Computed properties of SrCaSn2S4 (P2/m)

SrCaSn2S4 was built from SrCaSn2Te4 (P2/m) by replacing Te by S.

Our DFT code relaxed the cell in r2SCAN, with our DFT code's soft PAW datasets, plane waves to 500 eV, Gaussian smearing of 0.02 eV. A copy was also relaxed with the hybrid HSE06 (our DFT code) and PBEsol (our DFT code).

Computing times, on virtual CPUs of a shared Intel Xeon server
Method | k-points | One run
r2SCAN (our DFT code) | 4×6×4 | 2.1 min on 1 CPU
PBEsol (our DFT code) | 4×6×4 | 98 s on 1 CPU
r2SCAN+SOC (our DFT code) | 4×6×4 | 2 min on 2 CPUs
DD-PBE0 (VASP) | 2×4×2 | not given
HSE06 (our DFT code) | 2×4×2 | 1.7 min on 1 CPU
One run is the wall time to compute the 8-atom cell from scratch, at fixed geometry with those k-points, plus any analysis of its bands, orbitals and charges, which differs between methods. One run of DD-PBE0 (VASP) leaves out the run for its permittivity. Semilocal runs correct the energies, forces and stresses of HSE06 (our DFT code) for a coarse k-mesh, and a single run's time leaves them out.

The formation energy's elemental references include the S8 molecule. The HSE06 k-mesh is coarse, which can put its gap about 0.05 eV off.

data_SrCaSn2S4
_symmetry_space_group_name_H-M 'P2/m'
_symmetry_Int_Tables_number 10
_cell_length_a 7.184
_cell_length_b 4.146
_cell_length_c 7.228
_cell_angle_alpha 90
_cell_angle_beta 109.31
_cell_angle_gamma 90
loop_
_atom_site_label
_atom_site_fract_x
_atom_site_fract_y
_atom_site_fract_z
Ca1 0.5 0.5 0
Sr1 0 0 0
Sn1 0 0.5 0.5
Sn2 0.5 0 0.5
S1 0.7411 0 0.2444
S2 0.257 0.5 0.2484

Sr has 6 S at 2.96 Å; Ca has 6 S at 2.89 to 2.90 Å; Sn has 6 S at 2.92 to 2.99 Å.

Property | r2SCAN | HSE06 | PBEsol
Band gap (eV) | 1.49 | 1.79 | 1.08
Formation energy (eV/atom) | −1.396 | −1.293 | −1.290
Volume per atom (Å³) | 25.40 | 25.36 | 24.55
Harmonic-mean electron mass (m_e) | 0.294 | 0.283 | n/a
Harmonic-mean hole mass (m_e) | 0.34 | 0.34 | n/a

In r2SCAN the gap is direct; the valence edge is mainly S p and Sn s; the conduction edge is mainly Sn p and S s. VdW-DF2 in the program VASP disagrees on the volume per atom, giving 27.45 Å³.

At 0 K, r2SCAN finds it unstable, with imaginary vibration at the zone centre (down to 44i cm⁻¹), though PBEsol finds no imaginary vibration at the zone centre.